Relaxed structures from a DFT study of interstitial Ru in BeO (P63mc)

They can include metastable forms and reference structures, such as a clean host or a free molecule. Learned potentials proposed many of the starting structures, and made any amorphous part.

A periodic cell (Be52O52Ru, charge +4, net moment 2 μB), relaxed in HSE06:
105
Lattice="6.7271 6.991 0 -2.6908 9.3213 0 4.0363 2.3303 8.741" pbc="T T T"
Be 1.35 3.903 0.023
Be -0.005 6.2 0.016
Be 2.667 6.232 0.014
Be 1.352 8.556 0.024
Be 3.976 8.598 0.042
Be 2.682 10.88 0.027
Be 5.358 10.895 0.016
Be 4.026 13.143 0.048
Be 1.335 13.195 0.024
Be 0.052 10.905 0.075
Ru 6.692 6.988 0.697
O 1.338 3.882 1.666
O 4.031 3.901 1.684
O -0.012 6.231 1.65
O 2.697 6.223 1.654
O 1.328 8.552 1.667
O 4.037 8.56 1.674
O -0.006 10.879 1.715
O 2.681 10.884 1.69
O 5.384 10.875 1.655
O 4.028 13.212 1.687
O 5.421 6.25 1.841
O 6.742 8.493 1.883
O -1.395 8.596 1.883
Be 2.679 3.129 2.204
Be 3.967 5.425 2.216
Be 1.334 5.452 2.185
Be 0.034 7.741 2.211
Be 2.673 7.771 2.195
Be 1.353 10.092 2.208
Be 4.036 10.125 2.2
Be 6.723 10.155 2.205
Be 2.677 12.427 2.201
Be 5.399 12.42 2.2
Be 5.266 7.893 2.408
Be -1.25 10.161 2.43
Be 4.074 14.617 2.41
O 1.335 5.452 3.827
O -0.008 7.763 3.849
O 2.681 7.777 3.832
O 6.723 10.112 3.841
O 5.382 12.431 3.841
O 2.694 3.118 3.903
O 4.029 5.45 3.862
O 5.356 7.787 3.944
O 1.342 10.106 3.907
O 4.035 10.102 3.861
O 2.683 12.431 3.908
O 4.03 14.738 3.948
O 8.091 7.787 3.994
Be 1.306 3.927 4.349
Be 4.031 3.922 4.296
Be 2.711 10.861 4.281
Be 2.656 6.236 4.36
Be 5.377 6.226 4.42
Be 1.334 8.503 4.355
Be 3.994 8.545 4.41
Be 6.703 8.588 4.423
Be 0.004 10.89 4.373
Be 5.395 10.892 4.367
Be 4.076 13.189 4.406
Be 6.723 13.204 4.386
Be 5.397 15.509 4.429
O 2.656 6.249 6.007
O 5.4 6.238 6.043
O 1.321 8.518 6.01
O 4.016 8.52 6.034
O 6.683 8.577 6.046
O 5.41 10.89 6.014
O 8.044 10.909 6.005
O 4.052 13.197 6.043
O 6.715 13.209 6.043
O 4.033 3.926 6.131
O 9.393 8.546 6.13
O 2.71 10.857 6.133
O 5.364 15.497 6.051
Be 2.61 3.169 6.332
Be 1.337 10.014 6.331
Be 2.742 12.459 6.313
Be 4.02 5.659 6.496
Be 7.878 7.667 6.499
Be 4.214 10.004 6.492
Be 2.662 7.774 6.575
Be 5.367 7.778 6.592
Be 6.727 10.124 6.58
Be 5.405 12.428 6.586
Be 8.047 12.463 6.567
Be 4.029 14.743 6.595
Be 6.707 14.731 6.586
Be 4.016 4.051 7.811
Be 9.282 8.478 7.805
Be 2.813 10.782 7.811
O 4.022 5.522 8.142
O 8.007 7.735 8.145
O 4.1 10.068 8.141
O 9.411 10.111 8.12
O 8.064 17.091 8.126
O 6.709 5.414 8.242
O 2.667 7.788 8.222
O 5.375 7.772 8.228
O 6.741 10.116 8.227
O 2.64 12.405 8.169
O 5.362 12.432 8.24
O 8.065 12.437 8.223
O 6.72 14.768 8.239

A periodic cell (Be52O52Ru, charge +3, net moment 1 μB), relaxed in HSE06:
105
Lattice="6.7271 6.991 0 -2.6908 9.3213 0 4.0363 2.3303 8.741" pbc="T T T"
Be 1.359 3.897 0.028
Be 0.001 6.196 0.022
Be 2.674 6.225 0.023
Be 1.361 8.551 0.029
Be 3.991 8.582 0.044
Be 2.692 10.874 0.031
Be 5.366 10.887 0.024
Be 1.344 13.19 0.03
Be 0.052 10.896 0.058
Be 4.03 13.148 0.051
Ru 6.72 6.992 0.658
O 1.344 3.876 1.668
O 4.037 3.893 1.683
O -0.005 6.225 1.655
O 2.703 6.215 1.659
O 1.336 8.546 1.67
O 4.046 8.547 1.676
O -0.003 10.871 1.704
O 2.69 10.876 1.69
O 5.389 10.87 1.66
O 4.031 13.21 1.687
O 5.421 6.238 1.895
O 6.735 8.497 1.903
O -1.385 8.572 1.906
Be 2.688 3.121 2.204
Be 1.343 5.445 2.187
Be 4.016 5.439 2.211
Be 0.016 7.75 2.212
Be 2.684 7.764 2.196
Be 1.355 10.088 2.208
Be 4.045 10.107 2.203
Be 6.728 10.121 2.207
Be 2.686 12.424 2.205
Be 5.398 12.423 2.2
Be 5.289 7.825 2.396
Be -1.262 10.145 2.413
Be 4.037 14.654 2.398
O 1.343 5.445 3.831
O 2.688 7.77 3.836
O 5.389 12.425 3.843
O 2.699 3.11 3.898
O 4.028 5.439 3.877
O 0.005 7.754 3.858
O 1.348 10.101 3.902
O 4.039 10.098 3.865
O 6.729 10.11 3.851
O 2.689 12.424 3.901
O 5.357 7.783 3.958
O 8.097 7.782 3.993
O 4.036 14.729 3.961
Be 4.038 3.912 4.32
Be 2.714 10.86 4.31
Be 1.316 3.916 4.352
Be 2.668 6.226 4.363
Be 5.383 6.218 4.418
Be 1.342 8.502 4.358
Be 4.006 8.539 4.41
Be 6.706 8.579 4.418
Be 0.009 10.883 4.38
Be 5.4 10.886 4.369
Be 4.077 13.187 4.404
Be 6.731 13.199 4.385
Be 5.399 15.502 4.421
O 2.665 6.241 6.015
O 5.405 6.231 6.05
O 1.332 8.511 6.01
O 4.022 8.519 6.041
O 6.694 8.57 6.049
O 5.412 10.883 6.019
O 8.05 10.904 6.005
O 4.07 13.196 6.036
O 6.725 13.203 6.045
O 4.041 3.923 6.118
O 9.399 8.54 6.131
O 2.72 10.854 6.119
O 5.377 15.498 6.053
Be 2.619 3.167 6.372
Be 1.348 10.008 6.372
Be 2.761 12.462 6.373
Be 4.029 5.625 6.495
Be 7.907 7.674 6.498
Be 4.196 10.012 6.494
Be 2.672 7.767 6.579
Be 5.374 7.772 6.592
Be 6.732 10.117 6.58
Be 5.412 12.424 6.584
Be 8.057 12.454 6.571
Be 4.041 14.742 6.59
Be 6.718 14.729 6.585
Be 4.037 4.032 7.871
Be 9.293 8.477 7.86
Be 2.815 10.797 7.871
O 4.105 10.065 8.149
O 9.396 10.118 8.091
O 2.708 12.436 8.1
O 8.071 17.061 8.094
O 6.723 5.417 8.241
O 4.032 5.515 8.151
O 8.011 7.73 8.152
O 2.675 7.779 8.227
O 5.381 7.768 8.232
O 6.743 10.109 8.229
O 5.38 12.427 8.239
O 8.074 12.43 8.226
O 6.727 14.759 8.239

A periodic cell (Be52O52Ru, charge +2), relaxed in HSE06:
105
Lattice="6.7271 6.991 0 -2.6908 9.3213 0 4.0363 2.3303 8.741" pbc="T T T"
Be 1.36 3.897 0.027
Be 0 6.197 0.022
Be 2.676 6.225 0.023
Be 1.36 8.553 0.03
Be 3.999 8.576 0.038
Be 0.042 10.893 0.048
Be 2.692 10.875 0.032
Be 5.367 10.886 0.025
Be 1.345 13.192 0.03
Be 4.032 13.157 0.044
Ru 6.725 6.988 0.604
O 1.345 3.878 1.667
O 4.037 3.89 1.68
O -0.004 6.223 1.653
O 2.699 6.215 1.659
O 1.338 8.547 1.668
O 4.045 8.545 1.675
O -0.006 10.871 1.698
O 2.688 10.876 1.687
O 5.385 10.871 1.66
O 4.031 13.211 1.685
O 5.406 6.23 1.92
O 6.73 8.513 1.915
O -1.375 8.564 1.919
Be 2.688 3.116 2.202
Be 1.343 5.444 2.186
Be 4.034 5.446 2.207
Be -0.004 7.763 2.205
Be 2.688 7.765 2.193
Be 1.348 10.091 2.205
Be 4.044 10.101 2.2
Be 6.727 10.1 2.202
Be 2.688 12.429 2.205
Be 5.393 12.426 2.196
Be 5.322 7.804 2.377
Be -1.293 10.129 2.388
Be 4.034 14.691 2.379
O 1.343 5.444 3.831
O 2.691 7.767 3.836
O 5.389 12.427 3.841
O 2.696 3.108 3.891
O 4.022 5.433 3.884
O 0.01 7.752 3.862
O 1.347 10.101 3.895
O 4.038 10.099 3.864
O 6.726 10.116 3.857
O 2.688 12.424 3.894
O 5.354 7.785 3.96
O 8.099 7.783 3.989
O 4.036 14.728 3.962
Be 4.035 3.906 4.34
Be 2.71 10.863 4.326
Be 1.317 3.912 4.353
Be 2.671 6.222 4.363
Be 5.381 6.217 4.407
Be 1.343 8.504 4.356
Be 4.011 8.539 4.406
Be 6.708 8.575 4.407
Be 0.007 10.882 4.386
Be 5.398 10.887 4.367
Be 4.072 13.191 4.398
Be 6.731 13.201 4.381
Be 5.398 15.507 4.409
O 2.668 6.237 6.017
O 5.402 6.229 6.049
O 1.336 8.504 6.002
O 4.021 8.524 6.042
O 6.697 8.568 6.048
O 5.407 10.883 6.019
O 8.046 10.906 5.999
O 4.076 13.2 6.027
O 6.726 13.202 6.042
O 5.379 15.504 6.05
O 4.042 3.918 6.104
O 9.403 8.541 6.128
O 2.718 10.856 6.108
Be 2.619 3.169 6.404
Be 1.35 10.004 6.402
Be 2.765 12.465 6.405
Be 4.031 5.593 6.496
Be 7.933 7.69 6.498
Be 4.171 10.026 6.497
Be 2.675 7.764 6.578
Be 5.374 7.771 6.587
Be 6.73 10.114 6.577
Be 5.41 12.425 6.582
Be 8.058 12.451 6.57
Be 4.043 14.746 6.585
Be 6.718 14.732 6.581
Be 9.311 8.485 7.924
Be 2.799 10.809 7.943
Be 4.039 4.014 7.956
O 9.355 10.145 8.069
O 2.756 12.464 8.072
O 8.074 17.007 8.068
O 6.728 5.426 8.237
O 4.033 5.514 8.154
O 8.013 7.732 8.156
O 2.68 7.771 8.225
O 5.381 7.769 8.229
O 4.102 10.066 8.153
O 6.735 10.108 8.226
O 5.386 12.429 8.236
O 8.07 12.435 8.225
O 6.725 14.755 8.235

A periodic cell (Be52O52Ru, charge +1, net moment 1 μB), relaxed in HSE06:
105
Lattice="6.7271 6.991 0 -2.6908 9.3213 0 4.0363 2.3303 8.741" pbc="T T T"
Be 1.355 3.891 0.019
Be 0.002 6.199 0.027
Be 2.676 6.229 0.015
Be 1.349 8.551 0.035
Be 3.983 8.586 0.006
Be 0.023 10.892 0.034
Be 2.68 10.884 0.027
Be 5.36 10.889 0.021
Be 1.346 13.207 0.022
Be 4.028 13.174 0.033
Ru 6.74 6.967 0.617
O 1.347 3.873 1.659
O 4.038 3.886 1.671
O 0.014 6.208 1.658
O 2.707 6.211 1.653
O 1.361 8.537 1.674
O 4.055 8.542 1.659
O -0.001 10.862 1.686
O 2.691 10.875 1.679
O 5.387 10.87 1.657
O 4.043 13.211 1.678
O 6.744 8.518 1.942
O 5.403 6.207 1.955
O -1.277 8.508 2.065
Be 2.69 3.103 2.192
Be 1.355 5.435 2.18
Be 4.045 5.44 2.215
Be 2.708 7.761 2.188
Be 1.35 10.085 2.202
Be 4.047 10.096 2.192
Be 6.729 10.086 2.206
Be 2.695 12.433 2.197
Be 5.398 12.427 2.194
Be 0.042 7.738 2.263
Be 5.34 7.79 2.362
Be -1.283 10.089 2.388
Be 4.074 14.704 2.385
O 1.35 5.442 3.822
O 2.708 7.765 3.836
O 5.391 12.426 3.842
O 2.694 3.104 3.868
O 4.015 5.429 3.885
O 0.056 7.725 3.918
O 1.351 10.094 3.881
O 4.038 10.096 3.855
O 6.718 10.121 3.855
O 2.693 12.421 3.872
O 5.358 7.784 3.962
O 8.101 7.788 4.001
O 4.035 14.721 3.982
Be 1.314 3.911 4.332
Be 4.036 3.9 4.342
Be 2.707 10.865 4.335
Be 2.677 6.218 4.365
Be 5.38 6.212 4.402
Be 1.365 8.505 4.374
Be 4.022 8.539 4.405
Be 6.715 8.573 4.4
Be 0.011 10.881 4.39
Be 5.392 10.886 4.365
Be 4.067 13.189 4.4
Be 6.74 13.188 4.397
Be 5.413 15.503 4.391
O 4.036 3.917 6.038
O 2.668 6.232 6.019
O 1.348 8.509 6.008
O 4.021 8.529 6.043
O 6.699 8.571 6.047
O 5.387 10.884 6.016
O 8.014 10.923 5.951
O 4.068 13.2 6.025
O 6.718 13.2 6.05
O 5.393 6.227 6.052
O 9.406 8.551 6.09
O 2.711 10.862 6.068
O 5.385 15.512 6.051
Be 2.602 3.191 6.366
Be 1.344 10.02 6.417
Be 2.739 12.471 6.416
Be 4.03 5.547 6.495
Be 7.967 7.712 6.491
Be 4.134 10.043 6.499
Be 2.68 7.763 6.58
Be 5.376 7.771 6.582
Be 6.717 10.12 6.563
Be 5.395 12.426 6.583
Be 8.05 12.45 6.564
Be 6.72 14.74 6.576
Be 4.043 14.752 6.574
Be 9.305 8.571 8.004
O 9.248 10.223 7.951
Be 2.782 10.816 8.041
O 2.751 12.485 8.047
O 8.065 16.99 8.043
Be 3.965 3.985 8.089
O 6.729 5.435 8.23
O 4.022 5.504 8.158
O 2.683 7.772 8.227
O 5.379 7.767 8.226
O 8.018 7.753 8.154
O 4.094 10.066 8.158
O 6.708 10.115 8.217
O 5.376 12.428 8.235
O 8.051 12.458 8.219
O 6.719 14.759 8.232

A periodic cell (Be52O52Ru), relaxed in HSE06:
105
Lattice="6.7271 6.991 0 -2.6908 9.3213 0 4.0363 2.3303 8.741" pbc="T T T"
Be 1.338 3.893 0.002
Be 2.634 6.213 0.005
Be 1.405 8.541 0.017
Be 4.028 8.588 0
Be 0.041 10.931 0.007
Be 2.69 10.88 0.013
Be 5.385 10.874 0.007
Be 4.015 13.168 0.014
Ru 4.041 15.765 1.326
O 4.775 6.479 1.446
O -0.725 8.831 1.479
O 1.33 3.897 1.659
O 4.043 3.94 1.651
O -0.047 6.231 1.652
O 2.525 6.209 1.657
O 1.498 8.553 1.66
O 6.767 8.56 1.692
O 4.007 8.684 1.656
O 2.688 10.892 1.663
O 5.411 10.86 1.663
O 0.106 11.025 1.661
O 4.025 13.032 1.71
Be 2.708 3.184 2.197
Be 1.271 5.438 2.197
Be 3.882 5.468 2.17
Be 0.155 7.782 2.177
Be 2.732 7.768 2.186
Be 5.203 7.829 2.216
Be 1.388 10.105 2.184
Be 6.74 10.097 2.209
Be -1.123 10.189 2.227
Be 4.03 10.159 2.207
Be 2.636 12.389 2.208
Be 5.408 12.37 2.206
Be 4.037 14.325 2.55
O 2.69 3.125 3.849
O 1.325 5.437 3.848
O 4.024 5.442 3.827
O 0.012 7.759 3.828
O 2.703 7.761 3.843
O 5.362 7.756 3.838
O 8.106 7.763 3.846
O 1.35 10.094 3.845
O 6.73 10.092 3.843
O 4.036 10.107 3.862
O 2.678 12.414 3.868
O 5.387 12.41 3.862
O 4.034 14.656 4.027
Be 6.727 8.534 4.348
Be 1.338 3.89 4.376
Be 4.03 3.896 4.376
Be 2.679 6.215 4.376
Be 5.359 6.206 4.392
Be 1.353 8.54 4.375
Be 4.025 8.544 4.387
Be 0.02 10.886 4.391
Be 2.681 10.861 4.397
Be 5.393 10.86 4.388
Be 6.726 13.203 4.389
Be 5.407 15.523 4.384
Be 4.041 13.111 4.49
O 4.041 3.901 6.007
O 2.686 6.214 6.023
O 5.372 6.215 6.033
O 1.342 8.536 6.018
O 4.027 8.536 6.016
O 6.711 8.542 5.991
O 9.416 8.553 6.028
O 2.685 10.868 6.045
O 5.394 10.871 6.021
O 8.06 10.887 6.007
O 6.723 13.208 6.032
O 5.392 15.529 6.016
O 4.054 13.173 6.074
Be 2.685 3.138 6.516
Be 8.045 7.758 6.513
Be 4.055 10.083 6.532
Be 6.734 10.09 6.549
Be 2.688 12.439 6.546
Be 4.031 5.445 6.563
Be 2.681 7.766 6.564
Be 5.371 7.767 6.556
Be 1.333 10.081 6.59
Be 5.399 12.412 6.586
Be 8.068 12.436 6.559
Be 4.039 14.759 6.558
Be 6.727 14.758 6.569
O 7.975 7.744 8.124
O 4.116 10.069 8.148
O 9.39 10.177 8.127
O 2.739 12.513 8.149
O 4.035 5.445 8.211
O 6.728 5.462 8.202
O 2.681 7.757 8.215
O 5.349 7.763 8.198
O 6.752 10.095 8.198
O 5.396 12.423 8.226
O 8.067 12.455 8.204
O 6.703 14.743 8.218
O 8.009 16.983 8.207
Be 9.176 8.64 8.62
Be 4.044 3.894 8.716
Be 4.017 8.541 8.735
Be 2.977 11.012 8.673
Be 5.373 15.554 8.73

A periodic cell (Be52O52Ru, charge -1, net moment 1 μB), relaxed in HSE06:
105
Lattice="6.7271 6.991 0 -2.6908 9.3213 0 4.0363 2.3303 8.741" pbc="T T T"
Be 0.008 1.568 0
Be 2.66 6.218 0.006
Be 1.378 8.539 0.024
Be 4.038 8.581 0.003
Be 0.019 10.92 0.008
Be 2.687 10.885 0.011
Be 4.022 13.219 0.037
O 4.777 6.49 1.473
O -0.714 8.848 1.504
Ru 4.049 15.681 1.529
O 4.043 3.93 1.649
O 4.022 8.682 1.649
O 6.772 8.697 1.625
O 1.348 3.933 1.65
O -0.045 6.222 1.65
O 2.536 6.214 1.653
O 1.498 8.534 1.658
O 2.655 10.85 1.655
O 5.417 10.856 1.65
O 0.082 11.03 1.653
O 4.017 12.871 1.7
Be 2.703 3.188 2.187
Be 1.284 5.456 2.192
Be 3.909 5.469 2.174
Be 0.126 7.782 2.181
Be 2.752 7.767 2.178
Be 5.289 7.848 2.186
Be 1.348 10.082 2.172
Be 6.752 10.143 2.188
Be -1.21 10.207 2.189
Be 4.03 10.152 2.192
Be 2.615 12.343 2.198
Be 5.418 12.343 2.198
Be 4.031 14.138 2.563
O 2.689 3.134 3.844
O 4.022 5.442 3.834
O 0.013 7.756 3.836
O 2.708 7.765 3.842
O 5.372 7.778 3.843
O 8.093 7.781 3.844
O 1.339 10.09 3.837
O 6.735 10.108 3.844
O 1.329 5.447 3.852
O 4.037 10.112 3.853
O 2.67 12.405 3.867
O 5.39 12.405 3.87
O 4.03 14.611 4.065
Be 6.73 8.544 4.347
Be 1.34 3.898 4.375
Be 4.03 3.898 4.376
Be 2.685 6.222 4.375
Be 5.378 6.2 4.36
Be 1.35 8.538 4.366
Be 4.034 8.547 4.377
Be 0.007 10.889 4.374
Be 2.676 10.855 4.385
Be 5.394 10.858 4.388
Be 6.724 13.207 4.391
Be 5.386 15.516 4.351
Be 4.036 13.094 4.518
O 4.042 3.901 6.007
O 2.685 6.222 6.021
O 5.375 6.224 6.023
O 1.342 8.535 6.005
O 4.028 8.544 6.015
O 6.717 8.551 5.997
O 9.413 8.564 6.006
O 2.688 10.872 6.023
O 5.392 10.87 6.026
O 8.064 10.892 6.01
O 6.721 13.209 6.037
O 5.391 15.537 6.012
O 4.05 13.16 6.096
Be 2.689 3.136 6.531
Be 5.376 7.773 6.549
Be 8.059 7.768 6.522
Be 4.044 10.09 6.544
Be 4.037 5.452 6.556
Be 2.681 7.776 6.562
Be 1.333 10.09 6.555
Be 6.736 10.094 6.556
Be 2.68 12.431 6.567
Be 5.397 12.409 6.598
Be 8.071 12.441 6.561
Be 4.039 14.764 6.55
Be 6.725 14.768 6.567
O 8.01 7.757 8.135
O 9.399 10.173 8.138
O 8.034 17.033 8.141
O 4.038 5.466 8.186
O 6.729 5.467 8.195
O 2.683 7.774 8.206
O 5.36 7.777 8.19
O 4.086 10.081 8.158
O 6.746 10.102 8.199
O 5.392 12.425 8.229
O 2.719 12.499 8.161
O 8.068 12.46 8.202
O 6.71 14.76 8.213
Be 5.377 6.235 8.734
Be 4.018 8.555 8.734
Be 9.281 8.624 8.679
Be 2.845 10.97 8.718
Be 9.426 13.215 8.739
Be 5.38 15.564 8.729

A periodic cell (Be52O52Ru, charge -2), relaxed in HSE06:
105
Lattice="6.7271 6.991 0 -2.6908 9.3213 0 4.0363 2.3303 8.741" pbc="T T T"
Be -0.029 1.466 0.007
Be 2.723 6.252 0.04
Be 0.076 10.692 0.04
Be 1.36 13.143 0.027
Be 1.52 3.473 0.088
Be -0.127 6.349 0.127
O 1.275 5.848 0.235
O 1.391 3.786 1.648
O -1.356 8.55 1.64
O 4.068 8.566 1.644
O 2.693 10.857 1.634
O 5.392 10.897 1.63
O 3.99 13.186 1.645
O 4.046 3.848 1.67
O 5.414 6.2 1.651
O 2.847 6.269 1.747
O 1.354 8.5 1.651
O 6.732 8.517 1.663
O 0.028 10.796 1.68
Be 1.342 5.493 1.802
O -0.196 6.301 1.804
Be 4.056 10.117 2.146
Be 6.736 10.111 2.143
Be 2.719 3.059 2.213
Be 4.069 5.414 2.193
Be 5.392 7.747 2.178
Be -0.031 7.79 2.249
Be 2.722 7.765 2.195
Be -1.33 10.069 2.183
Be 1.37 10.052 2.197
Be 2.68 12.412 2.192
Be 5.318 12.437 2.24
Be 4.048 14.74 2.172
O 6.731 10.156 3.749
O 2.691 3.09 3.828
O 4.018 5.395 3.795
O 1.336 5.457 3.821
O 8.106 7.746 3.794
O 2.688 7.784 3.818
O 5.397 7.774 3.843
O 1.379 10.084 3.827
O 4.05 10.14 3.77
O 2.689 12.425 3.838
O 4.066 14.737 3.79
O 0.003 7.8 3.88
O 5.355 12.427 3.872
Be 6.831 8.609 4.225
Be 1.363 3.937 4.322
Be 5.375 6.143 4.311
Be 2.672 6.201 4.306
Be 4.002 8.59 4.265
Be 5.393 10.891 4.344
Be 6.744 13.206 4.348
Be 4.025 3.864 4.379
Be 1.354 8.55 4.396
Be 0.018 10.862 4.418
Be 2.695 10.883 4.368
Be 4.03 13.207 4.413
Be 5.368 15.542 4.404
O 5.323 5.805 5.798
O 3.955 8.746 5.84
O 6.953 8.816 5.767
O 3.995 3.809 6.018
O 2.681 6.232 5.974
O 1.355 8.54 6.027
O 0.108 10.896 5.975
O 2.692 10.906 6.006
O 5.415 10.872 6.003
O 8.131 10.96 5.996
O 4.057 13.129 6.046
O 6.723 13.219 6.023
O 5.327 15.505 6.025
Be 5.511 8.465 6.1
Be 2.688 3.031 6.524
Be 3.984 5.355 6.477
Be 2.769 7.778 6.533
Be 1.319 10.106 6.534
Be 4 10.184 6.546
Be 6.844 10.21 6.529
Be 2.678 12.426 6.55
Be 8.092 12.476 6.529
Be 6.704 14.79 6.547
Be 5.4 12.42 6.556
Be 3.973 14.758 6.606
Be 7.338 7.535 6.77
Ru 5.196 7.091 7.35
O 3.985 5.292 8.249
O 2.678 7.78 8.211
O 9.404 10.041 8.207
O 6.796 10.12 8.174
O 3.988 10.155 8.186
O 5.445 12.321 8.209
O 2.683 12.393 8.217
O 8.098 12.436 8.196
O 6.746 14.734 8.201
O 8.069 17.068 8.207
O 8.071 7.717 8.264
O 4.213 14.479 8.315
Be 9.4 8.496 8.712
Be 5.412 10.79 8.733
Be 2.658 10.873 8.736
Be 8.107 10.879 8.724
Be 6.743 13.18 8.723
Be 9.448 13.2 8.732
Be 8.053 15.518 8.729

A periodic cell (Be52O52Ru, charge -3, net moment 1 μB), relaxed in HSE06:
105
Lattice="6.7271 6.991 0 -2.6908 9.3213 0 4.0363 2.3303 8.741" pbc="T T T"
Be 1.342 3.936 0.03
Be 2.685 6.234 0.022
Be 5.378 6.261 0.032
Be -1.364 8.555 0.037
Be 4.001 8.568 0.031
Be 4.036 13.221 0.009
Be -0.033 1.586 0.056
Be 1.396 13.288 0.134
O 0.042 6.263 1.58
O 2.672 10.879 1.628
O 5.359 10.874 1.614
O 4.039 13.234 1.635
O 1.314 3.927 1.68
O 4.058 3.946 1.712
O 2.686 6.242 1.659
O 5.371 6.267 1.657
O -1.336 8.565 1.655
O 1.339 8.572 1.651
O 4.016 8.578 1.674
O 6.705 8.582 1.686
O -0.011 10.911 1.802
Be 2.671 12.424 2.15
Be 5.441 12.444 2.054
Be 2.677 3.106 2.202
Be 1.347 5.461 2.19
Be 4.031 5.484 2.21
Be 0.003 7.803 2.177
Be 2.67 7.803 2.197
Be 5.374 7.819 2.216
Be -1.321 10.148 2.204
Be 1.295 10.14 2.189
Be 4.016 10.135 2.212
Be 6.707 10.133 2.241
Be 4.042 14.817 2.177
O 5.555 12.464 3.575
O 2.64 12.373 3.723
O 4.046 14.911 3.739
O 1.372 5.462 3.821
O 3.993 5.488 3.809
O 0.013 7.804 3.82
O 2.676 7.791 3.841
O 5.356 7.843 3.836
O 3.994 10.129 3.845
O 6.748 10.11 3.845
O 2.685 3.152 3.854
O 8.067 7.804 3.859
O 1.335 10.103 3.872
Be 4.148 12.955 4.114
Be 6.75 13.229 4.309
Be 1.32 3.89 4.376
Be 4.06 3.927 4.401
Be 2.678 6.235 4.392
Be 5.328 6.27 4.358
Be 1.34 8.57 4.387
Be 4.019 8.592 4.401
Be 6.726 8.585 4.396
Be -0.009 10.916 4.365
Be 2.669 10.898 4.421
Be 5.374 15.57 4.394
Be 5.231 11.012 4.624
O 4.423 12.211 5.453
Ru 3.463 13.934 5.794
O 6.816 13.22 5.95
O 3.792 3.869 6.038
O 2.632 6.203 6.038
O 5.137 6.391 5.957
O 6.787 8.45 6.048
O 1.373 8.539 6.04
O 3.947 8.536 6.035
O 9.416 8.604 6.047
O 7.998 10.86 6.039
O 5.633 15.728 6.037
O 5.432 10.419 6.069
O 2.577 10.841 6.075
Be 5.351 7.811 6.545
Be 8.043 12.404 6.546
Be 5.329 12.864 6.532
Be 6.785 14.738 6.55
Be 4.022 5.43 6.573
Be 2.679 7.746 6.557
Be 8.133 7.834 6.587
Be 6.737 9.996 6.598
Be 1.302 10.083 6.576
Be 4.011 10.097 6.567
Be 9.302 10.109 6.587
Be 2.429 12.389 6.672
Be 4.699 14.856 6.936
Be 3.924 13.324 8.011
O 4.029 5.46 8.235
O 2.684 7.772 8.22
O 5.375 7.813 8.206
O 3.995 10.119 8.222
O 5.374 12.401 8.183
O 8.046 12.434 8.206
O 8.039 17.091 8.237
O 8.096 7.821 8.256
O 6.732 10.091 8.258
O 9.371 10.131 8.251
O 2.559 12.385 8.296
O 6.744 14.781 8.254
O 6.787 5.632 8.416
Be 4.043 8.582 8.709
Be 5.354 10.905 8.704
Be 6.664 13.197 8.733
Be 9.397 13.2 8.732

A periodic cell (Be52O52Ru, charge -4), relaxed in HSE06:
105
Lattice="6.7271 6.991 0 -2.6908 9.3213 0 4.0363 2.3303 8.741" pbc="T T T"
Be -0.022 10.91 0.017
Be 3.26 6.737 0.22
Be 5.252 10.079 0.243
Be 3.472 8.883 0.254
Ru 5.095 7.888 0.996
O 2.386 11.231 1.437
O 5.387 5.803 1.489
O 0.84 8.672 1.451
O 1.315 3.964 1.639
O 3.889 3.964 1.633
O -0.059 6.219 1.615
O -1.511 8.543 1.622
O -0.099 10.966 1.603
O 4.058 13.148 1.613
O 2.667 6.271 1.688
O 5.416 10.859 1.708
O 2.936 9.159 1.782
O 6.926 8.646 2.008
Be 1.597 9.964 2.027
Be 2.637 3.121 2.13
Be 1.329 5.521 2.103
Be 4.015 5.458 2.142
Be -0.138 7.773 2.105
Be 5.358 12.383 2.112
Be 2.611 12.529 2.094
Be 3.998 14.682 2.13
Be 4.31 9.696 2.217
Be -1.26 10.091 2.191
Be 6.788 10.173 2.244
Be 3.227 7.731 2.264
Be 5.677 8.139 2.788
O 2.692 3.122 3.817
O 1.353 5.466 3.816
O 4.065 5.466 3.823
O -0.006 7.762 3.789
O 1.408 10.077 3.752
O 2.697 12.443 3.773
O 5.381 12.436 3.812
O 4.035 14.749 3.815
O 2.77 7.747 3.887
O 8.145 7.732 3.88
O 4.103 10.081 3.88
O 6.764 10.149 3.934
O 5.537 7.771 4.203
Be 4.057 3.899 4.295
Be 1.383 8.535 4.276
Be 0.072 10.837 4.271
Be 2.721 10.864 4.265
Be 4.035 13.203 4.317
Be 6.725 13.218 4.321
Be 5.393 15.521 4.348
Be 1.37 3.934 4.378
Be 2.705 6.222 4.364
Be 5.412 6.182 4.423
Be 4.069 8.547 4.447
Be 5.393 10.902 4.38
Be 6.881 8.594 4.531
O 4.065 3.904 5.906
O 1.337 8.534 5.928
O 2.682 10.888 5.932
O 6.741 17.807 5.88
O 2.682 6.207 6.002
O 5.373 6.185 6.04
O 4.024 8.562 6.036
O 5.359 10.913 5.998
O 8.082 10.907 6.015
O 4.019 13.219 5.96
O 6.702 13.232 5.957
O 5.344 15.538 5.978
O 6.774 8.608 6.109
Be 2.717 3.059 6.383
Be 4.013 5.442 6.536
Be 8.079 7.779 6.542
Be 1.356 10.077 6.477
Be 4.003 10.105 6.524
Be 2.694 12.421 6.49
Be 5.356 12.462 6.523
Be 6.713 14.796 6.494
Be 2.675 7.766 6.586
Be 5.369 7.78 6.62
Be 6.703 10.16 6.599
Be 8.044 12.468 6.567
Be 4.015 14.761 6.559
O 9.726 9.817 7.832
O 4.023 5.357 8.141
O 2.641 7.83 8.132
O 8.05 7.781 8.126
O 3.927 10.091 8.107
O 2.742 12.414 8.142
O 5.303 12.505 8.111
O 7.887 12.573 8.137
O 6.659 14.883 8.093
O 8.115 17 8.097
O 6.683 5.468 8.177
O 5.225 7.702 8.157
O 6.504 10.221 8.156
Be 4.042 3.806 8.436
Be 9.467 8.362 8.604
Be 5.306 6.255 8.713
Be 3.966 8.496 8.667
Be 2.638 10.856 8.704
Be 5.16 10.912 8.698
Be 6.602 13.384 8.678
Be 8.089 15.484 8.684
Be 5.303 15.604 8.726
